Relaxed structures: In3P2As

The P and As atoms of In3P2As were arranged in different patterns on the sites that they share. All patterns used one cell of 12 atoms with 6 of these sites, and the atoms and the lattice relaxed.

In3P2As (P3m1), P3m1 order with 33% unlike pairs, relaxed in LDA (VASP):
{"group": "P3m1", "cell": {"a": 4.161, "c": 20.535}, "sites": [["As", "1b", "1/3", "2/3", 0.4561], ["As", "1b", "1/3", "2/3", 0.7924], ["In", "1b", "1/3", "2/3", 0.0016], ["In", "1b", "1/3", "2/3", 0.3289], ["In", "1b", "1/3", "2/3", 0.6652], ["In", "1c", "2/3", "1/3", 0.1653], ["In", "1c", "2/3", "1/3", 0.5018], ["In", "1c", "2/3", "1/3", 0.8382], ["P", "1b", "1/3", "2/3", 0.1251], ["P", "1c", "2/3", "1/3", 0.2888], ["P", "1c", "2/3", "1/3", 0.6252], ["P", "1c", "2/3", "1/3", 0.9614]]}

In3P2As (P3m1), P3m1 order with 17% unlike pairs, relaxed in LDA (VASP):
{"group": "P3m1", "cell": {"a": 4.162, "c": 20.544}, "sites": [["As", "1a", 0, 0, 0.9586], ["As", "1c", "2/3", "1/3", 0.786], ["In", "1a", 0, 0, 0.1678], ["In", "1a", 0, 0, 0.4951], ["In", "1a", 0, 0, 0.8316], ["In", "1c", "2/3", "1/3", 0.0043], ["In", "1c", "2/3", "1/3", 0.3315], ["In", "1c", "2/3", "1/3", 0.6587], ["P", "1a", 0, 0, 0.2913], ["P", "1a", 0, 0, 0.6186], ["P", "1c", "2/3", "1/3", 0.1276], ["P", "1c", "2/3", "1/3", 0.4549]]}
